Relaxed structures: WCoPtNi

Biaxial strain was applied to WCoPtNi in the (001) plane. Positive strain is tensile. Indices refer to the conventional cell of the ordered crystal (Pmmm). On the tetragonal axes of the simpler crystal in which W and Co aren't told apart, (001) is of the type {001}. The atoms and the rest of the lattice relaxed, so that the only stress is the imposed one.

WCoPtNi (Pmmm), -0.8% biaxial strain in the (001) plane, relaxed in PBEsol (VASP):
{"group": "Pmmm", "cell": {"a": 3.497, "b": 3.688, "c": 3.894}, "sites": [["Co", "1f", 0.5, 0.5, 0], ["Ni", "1d", 0.5, 0, 0.5], ["Pt", "1g", 0, 0.5, 0.5], ["W", "1a", 0, 0, 0]]}

WCoPtNi (Pmmm), +0.8% biaxial strain in the (001) plane, relaxed in PBEsol (VASP):
{"group": "Pmmm", "cell": {"a": 3.553, "b": 3.748, "c": 3.83}, "sites": [["Co", "1f", 0.5, 0.5, 0], ["Ni", "1d", 0.5, 0, 0.5], ["Pt", "1g", 0, 0.5, 0.5], ["W", "1a", 0, 0, 0]]}

WCoPtNi (Pmmm), +1.6% biaxial strain in the (001) plane, relaxed in PBEsol (VASP):
{"group": "Pmmm", "cell": {"a": 3.581, "b": 3.777, "c": 3.798}, "sites": [["Co", "1f", 0.5, 0.5, 0], ["Ni", "1d", 0.5, 0, 0.5], ["Pt", "1g", 0, 0.5, 0.5], ["W", "1a", 0, 0, 0]]}

WCoPtNi (Pmmm), +1.6% biaxial strain in the (001) plane, other dimensions held, relaxed in PBEsol (VASP):
{"group": "Pmmm", "cell": {"a": 3.581, "b": 3.777, "c": 3.862}, "sites": [["Co", "1f", 0.5, 0.5, 0], ["Ni", "1d", 0.5, 0, 0.5], ["Pt", "1g", 0, 0.5, 0.5], ["W", "1a", 0, 0, 0]]}
